Relaxed structures: Ag2O

Biaxial strain was applied to Ag2O in the (0001) plane. Positive strain is tensile. The atoms and the rest of the lattice relaxed, so that the only stress is the imposed one.

Ag2O (P-3m1), relaxed in r2SCAN (VASP):
{"group": "P-3m1", "cell": {"a": 3.178, "c": 4.883}, "sites": [["Ag", "2d", "1/3", "2/3", 0.7112], ["O", "1a", 0, 0, 0]]}

Ag2O (P-3m1), relaxed in LAK (VASP):
{"group": "P-3m1", "cell": {"a": 3.339, "c": 4.877}, "sites": [["Ag", "2d", "1/3", "2/3", 0.7193], ["O", "1a", 0, 0, 0]]}

Ag2O (P-3m1), relaxed in LDA (CP2K):
{"group": "P-3m1", "cell": {"a": 3.06, "c": 4.955}, "sites": [["Ag", "2d", "1/3", "2/3", 0.7091], ["O", "1a", 0, 0, 0]]}

Ag2O (P-3m1), +1.5% biaxial strain in the (0001) plane, relaxed in r2SCAN (VASP):
{"group": "P-3m1", "cell": {"a": 3.226, "c": 4.793}, "sites": [["Ag", "2d", "1/3", "2/3", 0.7119], ["O", "1a", 0, 0, 0]]}

Ag2O (P-3m1), +1.5% biaxial strain in the (0001) plane, relaxed in PBEsol (VASP):
{"group": "P-3m1", "cell": {"a": 3.134, "c": 4.881}, "sites": [["Ag", "2d", "1/3", "2/3", 0.7099], ["O", "1a", 0, 0, 0]]}

Ag2O (P-3m1), +1.5% biaxial strain in the (0001) plane, relaxed in LAK (VASP):
{"group": "P-3m1", "cell": {"a": 3.391, "c": 4.789}, "sites": [["Ag", "2d", "1/3", "2/3", 0.72], ["O", "1a", 0, 0, 0]]}

Ag2O (P-3m1), +1.5% biaxial strain in the (0001) plane, relaxed in LDA (CP2K):
{"group": "P-3m1", "cell": {"a": 3.106, "c": 4.867}, "sites": [["Ag", "2d", "1/3", "2/3", 0.7095], ["O", "1a", 0, 0, 0]]}

Ag2O (P-3m1), +3% biaxial strain in the (0001) plane, relaxed in r2SCAN (VASP):
{"group": "P-3m1", "cell": {"a": 3.273, "c": 4.701}, "sites": [["Ag", "2d", "1/3", "2/3", 0.7127], ["O", "1a", 0, 0, 0]]}

Ag2O (P-3m1), +3% biaxial strain in the (0001) plane, relaxed in PBEsol (VASP):
{"group": "P-3m1", "cell": {"a": 3.18, "c": 4.793}, "sites": [["Ag", "2d", "1/3", "2/3", 0.7105], ["O", "1a", 0, 0, 0]]}

Ag2O (P-3m1), +3% biaxial strain in the (0001) plane, relaxed in LAK (VASP):
{"group": "P-3m1", "cell": {"a": 3.441, "c": 4.687}, "sites": [["Ag", "2d", "1/3", "2/3", 0.7208], ["O", "1a", 0, 0, 0]]}

Ag2O (P-3m1), +3% biaxial strain in the (0001) plane, relaxed in LDA (CP2K):
{"group": "P-3m1", "cell": {"a": 3.152, "c": 4.777}, "sites": [["Ag", "2d", "1/3", "2/3", 0.71], ["O", "1a", 0, 0, 0]]}

Ag2O (P-3m1), +4.5% biaxial strain in the (0001) plane, relaxed in r2SCAN (VASP):
{"group": "P-3m1", "cell": {"a": 3.321, "c": 4.61}, "sites": [["Ag", "2d", "1/3", "2/3", 0.7137], ["O", "1a", 0, 0, 0]]}

Ag2O (P-3m1), +4.5% biaxial strain in the (0001) plane, relaxed in PBEsol (VASP):
{"group": "P-3m1", "cell": {"a": 3.227, "c": 4.703}, "sites": [["Ag", "2d", "1/3", "2/3", 0.7113], ["O", "1a", 0, 0, 0]]}

Ag2O (P-3m1), +4.5% biaxial strain in the (0001) plane, relaxed in LAK (VASP):
{"group": "P-3m1", "cell": {"a": 3.491, "c": 4.585}, "sites": [["Ag", "2d", "1/3", "2/3", 0.7223], ["O", "1a", 0, 0, 0]]}

Ag2O (P-3m1), +4.5% biaxial strain in the (0001) plane, relaxed in LDA (CP2K):
{"group": "P-3m1", "cell": {"a": 3.198, "c": 4.685}, "sites": [["Ag", "2d", "1/3", "2/3", 0.7107], ["O", "1a", 0, 0, 0]]}

Ag2O (P-3m1), +4.5% biaxial strain in the (0001) plane, other dimensions held, relaxed in r2SCAN (VASP):
{"group": "P-3m1", "cell": {"a": 3.321, "c": 4.883}, "sites": [["Ag", "2d", "1/3", "2/3", 0.7161], ["O", "1a", 0, 0, 0]]}

Ag2O (P-3m1), +4.5% biaxial strain in the (0001) plane, other dimensions held, relaxed in PBEsol (VASP):
{"group": "P-3m1", "cell": {"a": 3.227, "c": 4.968}, "sites": [["Ag", "2d", "1/3", "2/3", 0.7131], ["O", "1a", 0, 0, 0]]}

Ag2O (P-3m1), +4.5% biaxial strain in the (0001) plane, other dimensions held, relaxed in LAK (VASP):
{"group": "P-3m1", "cell": {"a": 3.491, "c": 4.878}, "sites": [["Ag", "2d", "1/3", "2/3", 0.7262], ["O", "1a", 0, 0, 0]]}

Ag2O (P-3m1), +4.5% biaxial strain in the (0001) plane, other dimensions held, relaxed in LDA (CP2K):
{"group": "P-3m1", "cell": {"a": 3.198, "c": 4.955}, "sites": [["Ag", "2d", "1/3", "2/3", 0.7124], ["O", "1a", 0, 0, 0]]}
